HgGeCl6 (R-3)

This crystal was built from CdSnCl6 (R-3) by replacing Cd by Hg, then replacing Sn by Ge.

Our DFT code relaxed the cell in r2SCAN, with our DFT code's soft PAW datasets, plane waves to 500 eV, Gaussian smearing of 0.02 eV. That geometry also served for the hybrid HSE06 (VASP). A copy was also relaxed with PBEsol (our DFT code).

Computing times, on virtual CPUs of a shared AMD EPYC server
Method | k-points | One run
r2SCAN (our DFT code) | 5×5×5 | 33 s on 1 CPU
PBEsol (our DFT code) | 5×5×5 | 22 s on 1 CPU
r2SCAN+D3(BJ) (VASP) | 5×5×5 | not given
RS-DDH (VASP) | 3×3×3 | not given
HSE06 (VASP) | 3×3×3 | not given
One run is the wall time to compute the 8-atom cell from scratch, at fixed geometry with those k-points, plus any analysis of its bands, orbitals and charges, which differs between methods. One run of RS-DDH (VASP) leaves out the run for its permittivity.

A machine-learned potential finds that this structure, once disturbed, distorts and gains at least 25 meV per atom. Spin-orbit coupling is left out of the properties listed below, though the crystal holds Hg.

data_HgGeCl6
_symmetry_space_group_name_H-M 'R-3'
_symmetry_Int_Tables_number 148
_cell_length_a 6.223
_cell_length_b 6.223
_cell_length_c 17.023
_cell_angle_alpha 90
_cell_angle_beta 90
_cell_angle_gamma 120
loop_
_atom_site_label
_atom_site_fract_x
_atom_site_fract_y
_atom_site_fract_z
Cl1 0.02 0.3688 0.0891
Hg1 0 0 0
Ge1 0 0 0.5

Hg has 6 Cl at 2.70 Å; Ge has 6 Cl at 2.32 Å.

At 0 K, r2SCAN finds no imaginary vibration at the zone centre, though the machine-learned potential PET-MAD-S 1.6+D3(BJ) finds almost no stiffness against one strain.

Band gap (eV): r2SCAN gives 1.44, HSE06 gives 2.21, PBEsol gives 1.08
Formation energy (eV/atom): r2SCAN gives −0.788, PBEsol gives −0.702
Volume per atom (Å³): r2SCAN gives 23.79, PBEsol gives 23.27
Bulk modulus (GPa): PBEsol gives 26
Harmonic-mean electron mass (m_e): r2SCAN gives 0.430, PBEsol gives 0.385
Harmonic-mean hole mass (m_e): r2SCAN gives 1.49, PBEsol gives 1.45

In r2SCAN the gap is indirect; the valence edge is mainly Cl p; the conduction edge is mainly Cl p and Ge s.